Relaxed structures: CdSe

Biaxial strain was applied to CdSe in the (11-20) plane. Positive strain is tensile. The atoms and the rest of the lattice relaxed, so that the only stress is the imposed one.

CdSe (P63mc), -1.6% biaxial strain in the (11-20) plane, relaxed in PBEsol (VASP):
{"group": "Cmc2_1", "cell": {"a": 4.39, "b": 7.342, "c": 6.918}, "sites": [["Cd", "4a", 0, 0.3357, 0.0019], ["Se", "4a", 0, 0.3259, 0.6223]]}

CdSe (P63mc), -1.6% biaxial strain in the (11-20) plane, relaxed in PBE (our DFT code):
{"group": "Cmc2_1", "cell": {"a": 4.459, "b": 7.47, "c": 7.04}, "sites": [["Cd", "4a", 0, 0.3348, 0.0017], ["Se", "4a", 0, 0.3271, 0.6225]]}

CdSe (P63mc), -1.6% biaxial strain in the (11-20) plane, relaxed in PBE+D3(BJ) (CP2K):
{"group": "Cmc2_1", "cell": {"a": 4.423, "b": 7.392, "c": 6.983}, "sites": [["Cd", "4a", 0, 0.3371, 0.0015], ["Se", "4a", 0, 0.3244, 0.6227]]}

CdSe (P63mc), -0.8% biaxial strain in the (11-20) plane, relaxed in PBEsol (VASP):
{"group": "Cmc2_1", "cell": {"a": 4.348, "b": 7.402, "c": 6.975}, "sites": [["Cd", "4a", 0, 0.3342, 0.0009], ["Se", "4a", 0, 0.33, 0.6233]]}

CdSe (P63mc), -0.8% biaxial strain in the (11-20) plane, relaxed in PBE (our DFT code):
{"group": "Cmc2_1", "cell": {"a": 4.42, "b": 7.531, "c": 7.098}, "sites": [["Cd", "4a", 0, 0.3339, 0.0008], ["Se", "4a", 0, 0.3305, 0.6234]]}

CdSe (P63mc), -0.8% biaxial strain in the (11-20) plane, relaxed in PBE+D3(BJ) (CP2K):
{"group": "Cmc2_1", "cell": {"a": 4.378, "b": 7.452, "c": 7.04}, "sites": [["Cd", "4a", 0, 0.3348, 0.0005], ["Se", "4a", 0, 0.3294, 0.6237]]}

CdSe (P63mc), +0.8% biaxial strain in the (11-20) plane, relaxed in PBEsol (VASP):
{"group": "Cmc2_1", "cell": {"a": 4.27, "b": 7.522, "c": 7.087}, "sites": [["Cd", "4a", 0, 0.3329, 0.499], ["Se", "4a", 0, 0.3362, 0.1251]]}

CdSe (P63mc), +0.8% biaxial strain in the (11-20) plane, relaxed in PBE (our DFT code):
{"group": "Cmc2_1", "cell": {"a": 4.347, "b": 7.652, "c": 7.212}, "sites": [["Cd", "4a", 0, 0.333, 0.4991], ["Se", "4a", 0, 0.3358, 0.125]]}

CdSe (P63mc), +0.8% biaxial strain in the (11-20) plane, relaxed in PBE+D3(BJ) (CP2K):
{"group": "Cmc2_1", "cell": {"a": 4.297, "b": 7.572, "c": 7.153}, "sites": [["Cd", "4a", 0, 0.3324, 0.4986], ["Se", "4a", 0, 0.3366, 0.1255]]}

CdSe (P63mc), +1.6% biaxial strain in the (11-20) plane, relaxed in PBEsol (VASP):
{"group": "Cmc2_1", "cell": {"a": 4.233, "b": 7.581, "c": 7.143}, "sites": [["Cd", "4a", 0, 0.3328, 0.4982], ["Se", "4a", 0, 0.3385, 0.1259]]}

CdSe (P63mc), +1.6% biaxial strain in the (11-20) plane, relaxed in PBE (our DFT code):
{"group": "Cmc2_1", "cell": {"a": 4.314, "b": 7.713, "c": 7.269}, "sites": [["Cd", "4a", 0, 0.3328, 0.4985], ["Se", "4a", 0, 0.3379, 0.1257]]}

CdSe (P63mc), +1.6% biaxial strain in the (11-20) plane, relaxed in PBE+D3(BJ) (CP2K):
{"group": "Cmc2_1", "cell": {"a": 4.26, "b": 7.632, "c": 7.21}, "sites": [["Cd", "4a", 0, 0.3322, 0.4978], ["Se", "4a", 0, 0.3392, 0.1264]]}

CdSe (P63mc), +1.6% biaxial strain in the (11-20) plane, other dimensions held, relaxed in PBEsol (VASP):
{"group": "Cmc2_1", "cell": {"a": 4.308, "b": 7.581, "c": 7.143}, "sites": [["Cd", "4a", 0, 0.3332, 0.4992], ["Se", "4a", 0, 0.3356, 0.125]]}

CdSe (P63mc), +1.6% biaxial strain in the (11-20) plane, other dimensions held, relaxed in PBE (our DFT code):
{"group": "Cmc2_1", "cell": {"a": 4.383, "b": 7.713, "c": 7.269}, "sites": [["Cd", "4a", 0, 0.333, 0.4993], ["Se", "4a", 0, 0.3356, 0.1249]]}

CdSe (P63mc), +1.6% biaxial strain in the (11-20) plane, other dimensions held, relaxed in PBE+D3(BJ) (CP2K):
{"group": "Cmc2_1", "cell": {"a": 4.337, "b": 7.632, "c": 7.21}, "sites": [["Cd", "4a", 0, 0.3327, 0.4988], ["Se", "4a", 0, 0.3361, 0.1253]]}
